Crystal record: Rh3Ag2Sb (P-3m1)

This crystal was built from Rh3Zn2Sb (P-3m1) by replacing Zn by Ag.

How was it computed?
We optimised the atoms and lattice with plane-wave r2SCAN in our DFT code, keeping the symmetry. For comparison we relaxed it with the hybrid HSE06 (our DFT code), PBEsol (our DFT code) and the hybrid HSE12s+SOC (our DFT code).

Computing times, on virtual CPUs of a shared Intel Xeon server
Method | k-points | One run
r2SCAN (our DFT code) | 10×10×7 | 53 s on 1 CPU
PBEsol (our DFT code) | 10×10×7 | 40 s on 1 CPU
r2SCAN-L (VASP) | 10×10×7 | not given
r2SCAN+D3(BJ)-ATM+SOC (our DFT code) | 10×10×7 | 60 s on 2 CPUs
HSE12s+SOC (our DFT code) | 8×8×6 | 3.1 min on 16 CPUs
HSE06 (our DFT code) | 8×8×6 | 42 s on 6 CPUs
RPA@r2SCAN (VASP) | n/a | not given
One run is the wall time to compute the 6-atom cell from scratch, at fixed geometry with those k-points, plus any analysis of its bands, orbitals and charges, which differs between methods. The RPA's time for a cell covers about twenty starts of its program, on the primitive cell and several k-meshes, which count as one run.

HSE06 tends to make a metal's bands too wide and its moments too large, so a GGA is often nearer to measurement. HSE12s+SOC tends to make a metal's bands too wide and its moments too large, so a GGA is often nearer to measurement. HSE12s is a refit of the screened hybrid HSE06, with more exact exchange of half the range. The density of states is a broadened average over interpolated bands, and can be 20% or more from the value at the Fermi level itself.

Where are the atoms?
The crystal is trigonal (P-3m1). Its primitive cell in JSON:
{"lattice_angstrom": [[2.2344, 0.0, 3.8701], [2.2344, 0.0, -3.8701], [0.0, 5.4785, 0.0]], "species": ["Ag", "Ag", "Rh", "Rh", "Rh", "Sb"], "fractional": [[0.3333, 0.6667, 0.8596], [0.6667, 0.3333, 0.1404], [0.0, 0.0, 0.0], [0.3333, 0.6667, 0.3574], [0.6667, 0.3333, 0.6426], [0.0, 0.0, 0.5]]}

What is known of its stability?
At 0 K, r2SCAN finds no imaginary vibration at the zone centre, though the machine-learned potential SevenNet-l3i5 finds almost no stiffness against one strain. The RPA's numerical error is about 5 meV per atom in a crystal with a clear gap and 15 in one without, or at times three times that, so it doesn't resolve smaller differences. In RPA@r2SCAN (VASP), at the r2SCAN geometry, this crystal's formation energy from the elements is −0.058 eV/atom.

What does the calculation predict?
Property | r2SCAN | HSE06 | PBEsol | HSE12s+SOC
Formation energy (eV/atom) | −0.053 | −0.149 | −0.043 | n/a
Volume per atom (Å³) | 15.79 | 15.65 | 15.46 | 15.58
Bulk modulus (GPa) | n/a | 177 | 189 | n/a
Density of states at E_F (states/eV per atom) | 0.82 | 0.54 | 0.88 | 0.53
Shear modulus (GPa) | n/a | 41 | 52 | n/a
Debye temperature from elasticity (K) | n/a | 254 | 285 | n/a

It has no band gap in r2SCAN, and the states at the Fermi level are mainly Rh d. It has none in HSE12s+SOC or HSE06 either.